Relaxed structures: Mo3Pt

The amount of Pd in Mo3Pt was varied, by putting it in place of one Mo atom in cells of 64, 32 and 16 atoms. In each cell the atoms and the lattice relaxed.

Mo3Pt (Pm-3n), relaxed in optB88-vdW (Quantum ESPRESSO):
{"group": "Pm-3n", "cell": {"a": 5.007}, "sites": [["Mo", "6c", 0, 0.5, 0.25], ["Pt", "2a", 0, 0, 0]]}

Pd substituting for Mo in Mo3Pt (Pm-3n), 2.08% Pd, relaxed in r2SCAN (our DFT code):
{"group": "P-4m2", "cell": {"a": 9.966, "c": 9.979}, "sites": [["Mo", "1b", 0.5, 0.5, 0], ["Mo", "1c", 0.5, 0.5, 0.5], ["Mo", "1d", 0, 0, 0.5], ["Mo", "2e", 0, 0, 0.2563], ["Mo", "2f", 0.5, 0.5, 0.2498], ["Mo", "2g", 0, 0.5, 0.0002], ["Mo", "2g", 0, 0.5, 0.2495], ["Mo", "2g", 0, 0.5, 0.4998], ["Mo", "2g", 0, 0.5, 0.7503], ["Mo", "8l", 0.1246, 0.249, 0.3763], ["Mo", "8l", 0.1249, 0.2477, 0.8766], ["Mo", "8l", 0.251, 0.3751, 0.6258], ["Mo", "8l", 0.253, 0.3753, 0.1266], ["Pd", "1a", 0, 0, 0], ["Pt", "4j", 0, 0.2517, 0.1225], ["Pt", "4j", 0, 0.2523, 0.6259], ["Pt", "4k", 0.2462, 0.5, 0.8759], ["Pt", "4k", 0.2491, 0.5, 0.376]]}

Pd substituting for Mo in Mo3Pt (Pm-3n), 2.08% Pd, relaxed in PBEsol (our DFT code):
{"group": "P-4m2", "cell": {"a": 9.91, "c": 9.921}, "sites": [["Mo", "1b", 0.5, 0.5, 0], ["Mo", "1c", 0.5, 0.5, 0.5], ["Mo", "1d", 0, 0, 0.5], ["Mo", "2e", 0, 0, 0.2559], ["Mo", "2f", 0.5, 0.5, 0.2499], ["Mo", "2g", 0, 0.5, 0.0002], ["Mo", "2g", 0, 0.5, 0.2495], ["Mo", "2g", 0, 0.5, 0.4998], ["Mo", "2g", 0, 0.5, 0.7502], ["Mo", "8l", 0.1247, 0.2495, 0.3761], ["Mo", "8l", 0.125, 0.2483, 0.8765], ["Mo", "8l", 0.2504, 0.375, 0.6257], ["Mo", "8l", 0.2523, 0.3751, 0.1263], ["Pd", "1a", 0, 0, 0], ["Pt", "4j", 0, 0.2511, 0.1229], ["Pt", "4j", 0, 0.2517, 0.6259], ["Pt", "4k", 0.2471, 0.5, 0.8757], ["Pt", "4k", 0.2497, 0.5, 0.3758]]}

Pd substituting for Mo in Mo3Pt (Pm-3n), 2.08% Pd, relaxed in r2SCAN+SOC (our DFT code):
{"group": "P-4m2", "cell": {"a": 9.964, "c": 9.976}, "sites": [["Mo", "1b", 0.5, 0.5, 0], ["Mo", "1c", 0.5, 0.5, 0.5], ["Mo", "1d", 0, 0, 0.5], ["Mo", "2e", 0, 0, 0.2566], ["Mo", "2f", 0.5, 0.5, 0.2498], ["Mo", "2g", 0, 0.5, 0.2496], ["Mo", "2g", 0, 0.5, 0.4996], ["Mo", "2g", 0, 0.5, 0.7502], ["Mo", "2g", 0, 0.5, 0], ["Mo", "8l", 0.1248, 0.249, 0.376], ["Mo", "8l", 0.1249, 0.2478, 0.8765], ["Mo", "8l", 0.2511, 0.375, 0.6258], ["Mo", "8l", 0.2526, 0.3753, 0.1264], ["Pd", "1a", 0, 0, 0], ["Pt", "4j", 0, 0.2517, 0.1226], ["Pt", "4j", 0, 0.2524, 0.6257], ["Pt", "4k", 0.2464, 0.5, 0.8757], ["Pt", "4k", 0.2491, 0.5, 0.3761]]}

Pd substituting for Mo in Mo3Pt (Pm-3n), 2.08% Pd, relaxed in HSE06 (our DFT code):
{"group": "P-4m2", "cell": {"a": 9.911, "c": 9.933}, "sites": [["Mo", "1b", 0.5, 0.5, 0], ["Mo", "1c", 0.5, 0.5, 0.5], ["Mo", "1d", 0, 0, 0.5], ["Mo", "2e", 0, 0, 0.2568], ["Mo", "2f", 0.5, 0.5, 0.2497], ["Mo", "2g", 0, 0.5, 0.2497], ["Mo", "2g", 0, 0.5, 0.4998], ["Mo", "2g", 0, 0.5, 0.7504], ["Mo", "2g", 0, 0.5, 0.9999], ["Mo", "8l", 0.1241, 0.2486, 0.3767], ["Mo", "8l", 0.1244, 0.2466, 0.8762], ["Mo", "8l", 0.2516, 0.3754, 0.626], ["Mo", "8l", 0.2541, 0.3759, 0.1271], ["Pd", "1a", 0, 0, 0], ["Pt", "4j", 0, 0.2525, 0.1215], ["Pt", "4j", 0, 0.2531, 0.6262], ["Pt", "4k", 0.2446, 0.5, 0.8762], ["Pt", "4k", 0.2486, 0.5, 0.3762]]}

Pd substituting for Mo in Mo3Pt (Pm-3n), 4.17% Pd, relaxed in r2SCAN (our DFT code):
{"group": "I-4m2", "cell": {"a": 9.955, "c": 9.997}, "sites": [["Mo", "2a", 0, 0, 0], ["Mo", "2b", 0, 0, 0.5], ["Mo", "2c", 0, 0.5, 0.25], ["Mo", "4e", 0, 0, 0.2497], ["Mo", "4f", 0, 0.5, 0.0071], ["Mo", "16j", 0.1242, 0.2539, 0.1248], ["Mo", "16j", 0.1242, 0.2537, 0.6255], ["Pd", "2d", 0, 0.5, 0.75], ["Pt", "8i", 0, 0.2433, 0.3753], ["Pt", "8i", 0, 0.2475, 0.8713]]}

Pd substituting for Mo in Mo3Pt (Pm-3n), 4.17% Pd, relaxed in PBEsol (our DFT code):
{"group": "I-4m2", "cell": {"a": 9.9, "c": 9.935}, "sites": [["Mo", "2a", 0, 0, 0], ["Mo", "2b", 0, 0, 0.5], ["Mo", "2c", 0, 0.5, 0.25], ["Mo", "4e", 0, 0, 0.2496], ["Mo", "4f", 0, 0.5, 0.0065], ["Mo", "16j", 0.1246, 0.2525, 0.6258], ["Mo", "16j", 0.1246, 0.2529, 0.1249], ["Pd", "2d", 0, 0.5, 0.75], ["Pt", "8i", 0, 0.2448, 0.3755], ["Pt", "8i", 0, 0.2485, 0.872]]}

Pd substituting for Mo in Mo3Pt (Pm-3n), 4.17% Pd, relaxed in r2SCAN+SOC (our DFT code):
{"group": "I-4m2", "cell": {"a": 9.955, "c": 9.99}, "sites": [["Mo", "2a", 0, 0, 0], ["Mo", "2b", 0, 0, 0.5], ["Mo", "2c", 0, 0.5, 0.25], ["Mo", "4e", 0, 0, 0.2495], ["Mo", "4f", 0, 0.5, 0.0072], ["Mo", "16j", 0.1244, 0.2537, 0.1247], ["Mo", "16j", 0.1245, 0.2534, 0.6254], ["Pd", "2d", 0, 0.5, 0.75], ["Pt", "8i", 0, 0.2436, 0.375], ["Pt", "8i", 0, 0.2475, 0.8714]]}

Pd substituting for Mo in Mo3Pt (Pm-3n), 4.17% Pd, relaxed in HSE06 (our DFT code):
{"group": "I-4m2", "cell": {"a": 9.901, "c": 9.957}, "sites": [["Mo", "2a", 0, 0, 0], ["Mo", "2b", 0, 0, 0.5], ["Mo", "2c", 0, 0.5, 0.25], ["Mo", "4e", 0, 0, 0.25], ["Mo", "4f", 0, 0.5, 0.0078], ["Mo", "16j", 0.123, 0.2553, 0.1248], ["Mo", "16j", 0.1234, 0.2553, 0.625], ["Pd", "2d", 0, 0.5, 0.75], ["Pt", "8i", 0, 0.241, 0.3755], ["Pt", "8i", 0, 0.2462, 0.8702]]}

Pd substituting for Mo in Mo3Pt (Pm-3n), 8.33% Pd, relaxed in r2SCAN (our DFT code):
{"group": "I-42m", "cell": {"a": 7.025, "c": 10.024}, "sites": [["Mo", "2b", 0, 0, 0.5], ["Mo", "4e", 0, 0, 0.2563], ["Mo", "16j", 0.1227, 0.371, 0.8747], ["Pd", "2a", 0, 0, 0], ["Pt", "8i", 0.2474, 0.2474, 0.6209]]}

Pd substituting for Mo in Mo3Pt (Pm-3n), 8.33% Pd, relaxed in PBEsol (our DFT code):
{"group": "I-42m", "cell": {"a": 6.987, "c": 9.959}, "sites": [["Mo", "2b", 0, 0, 0.5], ["Mo", "4e", 0, 0, 0.256], ["Mo", "16j", 0.1228, 0.3719, 0.875], ["Pd", "2a", 0, 0, 0], ["Pt", "8i", 0.2477, 0.2477, 0.6217]]}

Pd substituting for Mo in Mo3Pt (Pm-3n), 8.33% Pd, relaxed in optB88-vdW (Quantum ESPRESSO):
{"group": "I-42m", "cell": {"a": 7.06, "c": 10.069}, "sites": [["Mo", "2b", 0, 0, 0.5], ["Mo", "4e", 0, 0, 0.2564], ["Mo", "16j", 0.1227, 0.3719, 0.8748], ["Pd", "2a", 0, 0, 0], ["Pt", "8i", 0.2475, 0.2475, 0.6218]]}

Pd substituting for Mo in Mo3Pt (Pm-3n), 8.33% Pd, relaxed in r2SCAN+SOC (our DFT code):
{"group": "I-42m", "cell": {"a": 7.024, "c": 10.019}, "sites": [["Mo", "2b", 0, 0, 0.5], ["Mo", "4e", 0, 0, 0.2562], ["Mo", "16j", 0.1226, 0.3713, 0.8747], ["Pd", "2a", 0, 0, 0], ["Pt", "8i", 0.2474, 0.2474, 0.6209]]}

Pd substituting for Mo in Mo3Pt (Pm-3n), 8.33% Pd, relaxed in HSE06 (our DFT code):
{"group": "I-42m", "cell": {"a": 6.984, "c": 9.986}, "sites": [["Mo", "2b", 0, 0, 0.5], ["Mo", "4e", 0, 0, 0.2567], ["Mo", "16j", 0.1232, 0.3695, 0.8744], ["Pd", "2a", 0, 0, 0], ["Pt", "8i", 0.2467, 0.2467, 0.6201]]}
